Relaxed structures: K3H2GeNO3

In K3H2GeNO3, one Ge atom in 4 was replaced by Si, In or Sb. All runs used one cell of 40 atoms, in which the atoms and the lattice relaxed.

Si substituting for Ge in K3H2GeNO3 (P-1), 1 in 4, relaxed in PBEsol:
40
Lattice="-4.8364 0.857 -6.8775 6.1039 6.5867 -0.0808 1.6645 -5.7534 -6.9053" pbc="T T T"
O 3.025 0.502 -12.182
O -2.142 -2.089 -12.107
H -0.586 -2.999 -11.314
N 0.194 -3.599 -10.955
K 3.129 2.62 -10.531
K 1.222 -0.043 -10.271
N -1.889 -0.466 -9.899
H -1.138 -1.06 -9.485
H -1.746 0.476 -9.492
H 4.571 0.515 -9.448
Ge 0.011 3.054 -9.069
Ge 0.206 -3.554 -9.046
O 0.459 -1.876 -8.568
O 1.371 2.044 -8.59
O 4.817 2.412 -8.408
O -1.479 2.447 -8.336
K 3.114 -2.172 -7.835
K 2.948 4.417 -7.846
K 6.148 0.266 -7.152
K -0.116 0.279 -7.105
K -3.239 1.449 -6.664
K 3.062 1.393 -6.736
K 0.044 -2.71 -5.993
K -0.204 3.889 -6.024
O 4.316 -0.792 -5.476
O -1.889 -0.728 -5.446
O 1.646 -0.435 -5.265
O 2.459 3.565 -5.266
Si 2.918 -1.371 -4.833
Ge 2.723 5.246 -4.794
H 4.037 2.725 -4.467
H -1.652 1.192 -4.4
H 4.634 1.173 -4.438
N 4.826 2.139 -4.104
K 1.684 1.705 -3.596
K -0.16 -0.905 -3.332
N 2.746 5.3 -2.888
H 3.548 4.728 -2.529
O -0.098 1.191 -1.654
O 5.119 3.877 -1.726

Si substituting for Ge in K3H2GeNO3 (P-1), 1 in 4, relaxed in r2SCAN:
40
Lattice="-4.8755 0.8635 -6.9366 6.1265 6.6218 -0.0645 1.6449 -5.7777 -6.939" pbc="T T T"
O 2.996 0.513 -12.257
O -2.223 -2.083 -12.196
H -0.572 -3.013 -11.341
N 0.187 -3.608 -10.98
K 3.119 2.644 -10.583
K 1.18 -0.036 -10.334
N -1.959 -0.474 -9.999
H -1.226 -1.066 -9.591
H -1.799 0.453 -9.598
H 4.536 0.499 -9.538
Ge 0.196 -3.557 -9.07
Ge 0.003 3.083 -9.099
O 0.467 -1.887 -8.615
O 1.347 2.062 -8.632
O -1.488 2.49 -8.383
O 4.828 2.464 -8.43
K 3.105 -2.185 -7.875
K 2.938 4.441 -7.891
K 6.137 0.271 -7.178
K -0.143 0.281 -7.149
K 3.055 1.409 -6.764
K -3.265 1.463 -6.713
K -0.233 3.92 -6.06
K 0.016 -2.716 -6.026
O -1.937 -0.763 -5.499
O 4.289 -0.818 -5.507
O 1.638 -0.437 -5.301
O 2.413 3.595 -5.298
Si 2.893 -1.383 -4.874
Ge 2.695 5.266 -4.847
H -1.656 1.225 -4.386
H 4.653 1.211 -4.408
H 4.094 2.743 -4.439
N 4.861 2.158 -4.076
K 1.69 1.715 -3.61
K -0.186 -0.906 -3.358
N 2.716 5.326 -2.94
H 3.495 4.758 -2.581
O -0.105 1.201 -1.656
O 5.163 3.891 -1.717

In substituting for Ge in K3H2GeNO3 (P-1), 1 in 4, spin-polarized, relaxed in HSE06:
40
Lattice="-4.952 0.8004 -7.0805 6.2556 6.8739 0.0029 1.6036 -5.9981 -7.1153" pbc="T T T"
O -2.488 -2.583 -12.562
O 3.012 0.375 -12.533
H -0.715 -3.246 -11.61
N 0.124 -3.707 -11.236
K 3.154 2.513 -10.795
K 1.249 -0.137 -10.498
H 4.545 0.342 -9.805
N -2.033 -0.524 -9.711
H -1.819 0.451 -9.495
H -1.235 -1.076 -9.374
Ge 0.169 -3.708 -9.323
Ge 0.002 3.122 -9.266
O 0.505 -2.062 -8.817
O 1.321 2.046 -8.844
O 4.928 2.584 -8.607
O -1.484 2.567 -8.512
K 2.931 4.501 -8.054
K 3.096 -2.323 -7.953
K 6.29 0.277 -7.406
K -0.19 0.241 -7.328
K -3.346 1.351 -6.96
K 3.102 1.532 -6.962
K -0.145 -2.967 -6.237
K -0.141 3.975 -6.2
O 4.39 -0.638 -5.795
O -1.97 -0.871 -5.603
O 1.604 -0.131 -5.451
O 2.517 3.711 -5.429
Ge 2.775 5.378 -4.958
In 2.895 -1.584 -4.741
H -1.557 1.331 -4.459
H 4.135 2.851 -4.466
H 4.73 1.335 -4.443
N 4.896 2.276 -4.087
K 1.761 1.875 -3.628
K -0.282 -0.953 -3.443
N 2.754 5.401 -3.041
H 3.511 4.821 -2.663
O -0.125 1.193 -1.821
O 5.278 3.988 -1.742

In substituting for Ge in K3H2GeNO3 (P-1), 1 in 4, spin-polarized, relaxed in PBEsol:
40
Lattice="-4.8898 0.8772 -6.9625 6.1717 6.7007 -0.0878 1.6451 -5.8114 -6.9541" pbc="T T T"
O 3.037 0.466 -12.36
O -2.247 -2.422 -12.345
H -0.68 -3.09 -11.489
N 0.155 -3.598 -11.096
K 3.132 2.57 -10.681
K 1.284 -0.028 -10.324
H 4.573 0.516 -9.586
N -2.03 -0.362 -9.481
H -1.792 0.63 -9.266
Ge 0.167 -3.549 -9.184
H -1.21 -0.934 -9.169
Ge -0.003 3.148 -9.212
O 0.451 -1.881 -8.678
O 1.346 2.126 -8.706
O 4.854 2.514 -8.548
O -1.502 2.551 -8.479
K 3.1 -2.234 -7.854
K 2.887 4.438 -7.948
K 6.265 0.356 -7.287
K -0.187 0.364 -7.199
K -3.278 1.334 -6.909
K 3.09 1.459 -6.862
K -0.178 3.982 -6.151
K -0.018 -2.734 -6.108
O 4.553 -0.578 -5.613
O -1.912 -0.733 -5.474
O 1.486 -0.225 -5.403
O 2.54 3.621 -5.355
Ge 2.767 5.302 -4.879
In 2.959 -1.434 -4.644
H -1.612 1.232 -4.465
H 4.76 1.257 -4.52
H 4.103 2.79 -4.532
N 4.899 2.223 -4.154
K 1.7 1.81 -3.661
K -0.21 -0.896 -3.36
N 2.736 5.362 -2.967
H 3.521 4.779 -2.591
O -0.113 1.24 -1.767
O 5.147 3.955 -1.779

In substituting for Ge in K3H2GeNO3 (P-1), 1 in 4, spin-polarized, relaxed in r2SCAN:
40
Lattice="-4.9188 0.8673 -7.0282 6.205 6.7964 -0.0647 1.5888 -5.8588 -6.9876" pbc="T T T"
O -2.441 -2.465 -12.428
O 2.973 0.478 -12.446
H -0.699 -3.143 -11.522
N 0.131 -3.624 -11.142
K 3.111 2.585 -10.731
K 1.231 -0.008 -10.393
H 4.521 0.515 -9.676
N -2.077 -0.348 -9.561
H -1.828 0.63 -9.374
Ge 0.147 -3.572 -9.227
H -1.281 -0.912 -9.231
Ge -0.009 3.194 -9.231
O 0.447 -1.909 -8.747
O 1.313 2.145 -8.746
O 4.86 2.623 -8.576
O -1.503 2.634 -8.489
K 2.893 4.514 -8.007
K 3.042 -2.227 -7.855
K 6.236 0.379 -7.328
K -0.208 0.358 -7.246
K -3.309 1.362 -6.946
K 3.09 1.545 -6.913
K -0.119 -2.833 -6.162
K -0.159 4.015 -6.19
O 4.405 -0.588 -5.688
O -1.94 -0.793 -5.532
O 1.572 -0.139 -5.438
O 2.519 3.693 -5.397
Ge 2.757 5.37 -4.946
In 2.89 -1.528 -4.646
H -1.574 1.267 -4.473
H 4.709 1.307 -4.458
H 4.132 2.834 -4.487
N 4.892 2.252 -4.108
K 1.732 1.878 -3.637
K -0.249 -0.901 -3.394
N 2.716 5.431 -3.027
H 3.47 4.839 -2.651
O -0.111 1.237 -1.788
O 5.214 4.002 -1.775

Sb substituting for Ge in K3H2GeNO3 (P-1), 1 in 4, spin-polarized, relaxed in HSE06:
40
Lattice="-4.9051 0.8399 -7.1071 6.2306 6.7547 -0.0749 1.7155 -5.9255 -7.1909" pbc="T T T"
O 3.166 0.446 -12.653
O -2.295 -2.275 -12.597
H -0.503 -3.103 -11.644
N 0.287 -3.635 -11.272
K 3.259 2.608 -10.922
K 1.507 -0.178 -10.536
H 4.686 0.349 -9.955
N -2.228 -0.538 -9.797
H -1.398 -1.065 -9.497
H -1.987 0.429 -9.548
Ge 0.289 -3.631 -9.354
Ge 0.075 3.065 -9.373
O 1.42 2.013 -8.969
O 0.595 -1.981 -8.851
O 5.016 2.527 -8.745
O -1.409 2.469 -8.645
K 3.251 -2.366 -8.194
K 2.943 4.386 -8.102
K 6.41 0.236 -7.589
K -0.082 0.235 -7.382
K 3.175 1.443 -7.079
K -3.265 1.384 -6.952
K -0.026 -2.805 -6.256
O 4.426 -0.856 -6.35
K -0.15 3.995 -6.299
O -1.931 -0.822 -5.654
O 2.507 3.665 -5.507
O 1.656 -0.288 -5.407
Ge 2.8 5.331 -5.042
Sb 3.161 -1.365 -4.945
H 4.177 2.782 -4.555
H 4.823 1.285 -4.537
H -1.559 1.341 -4.433
N 4.955 2.228 -4.178
K 1.71 1.83 -3.739
K -0.178 -0.967 -3.452
N 2.799 5.337 -3.131
H 3.552 4.755 -2.749
O -0.091 1.23 -1.766
O 5.276 3.886 -1.801

Sb substituting for Ge in K3H2GeNO3 (P-1), 1 in 4, spin-polarized, relaxed in PBEsol:
40
Lattice="-4.8372 0.8866 -6.983 6.1725 6.6494 -0.1498 1.7217 -5.7722 -7.0292" pbc="T T T"
O 3.171 0.509 -12.49
O -2.219 -2.194 -12.367
H -0.503 -3.003 -11.516
N 0.308 -3.539 -11.143
K 3.228 2.626 -10.804
K 1.512 -0.092 -10.397
H 4.683 0.504 -9.727
N -2.161 -0.363 -9.509
H -1.881 0.626 -9.3
Ge 0.073 3.088 -9.298
Ge 0.277 -3.504 -9.223
H -1.312 -0.913 -9.237
O 1.433 2.061 -8.829
O 0.53 -1.83 -8.72
O 4.949 2.504 -8.683
O -1.418 2.489 -8.554
K 3.214 -2.24 -8.016
K 2.924 4.383 -8.023
K 6.377 0.324 -7.468
K -0.064 0.332 -7.235
K 3.181 1.445 -6.995
K -3.205 1.39 -6.865
K -0.093 3.975 -6.249
K -0.005 -2.697 -6.14
O 4.49 -0.774 -6.15
O -1.841 -0.699 -5.494
O 2.598 3.61 -5.447
O 1.645 -0.255 -5.34
Ge 2.832 5.297 -4.969
Sb 3.157 -1.316 -4.796
H 4.778 1.22 -4.586
H 4.115 2.746 -4.609
H -1.556 1.259 -4.453
N 4.913 2.181 -4.227
K 1.686 1.845 -3.707
K -0.136 -0.9 -3.36
N 2.785 5.316 -3.055
H 3.564 4.73 -2.675
O 5.187 3.881 -1.853
O -0.076 1.255 -1.731

Sb substituting for Ge in K3H2GeNO3 (P-1), 1 in 4, spin-polarized, relaxed in r2SCAN:
40
Lattice="-4.8705 0.8923 -7.0378 6.1996 6.6867 -0.1409 1.7126 -5.7994 -7.0686" pbc="T T T"
O 3.165 0.534 -12.562
O -2.252 -2.179 -12.458
H -0.487 -3.017 -11.55
N 0.304 -3.552 -11.176
K 3.238 2.663 -10.852
K 1.494 -0.079 -10.471
H 4.684 0.495 -9.821
N -2.247 -0.377 -9.603
H -1.969 0.593 -9.388
Ge 0.282 -3.51 -9.255
H -1.417 -0.916 -9.315
Ge 0.079 3.113 -9.331
O 1.422 2.074 -8.879
O 0.563 -1.847 -8.774
O 4.98 2.567 -8.708
O -1.412 2.532 -8.599
K 3.22 -2.254 -8.085
K 2.933 4.399 -8.054
K 6.391 0.322 -7.515
K -0.082 0.325 -7.297
K 3.184 1.465 -7.026
K -3.226 1.412 -6.905
K -0.122 3.996 -6.285
K -0.008 -2.707 -6.18
O 4.468 -0.787 -6.213
O -1.891 -0.757 -5.569
O 2.534 3.645 -5.473
O 1.649 -0.262 -5.381
Ge 2.809 5.321 -5.024
Sb 3.158 -1.316 -4.848
H 4.81 1.254 -4.567
H 4.174 2.759 -4.584
H -1.557 1.291 -4.444
N 4.953 2.199 -4.208
K 1.701 1.843 -3.72
K -0.167 -0.913 -3.399
N 2.781 5.353 -3.11
H 3.534 4.763 -2.73
O 5.243 3.888 -1.846
O -0.082 1.258 -1.741
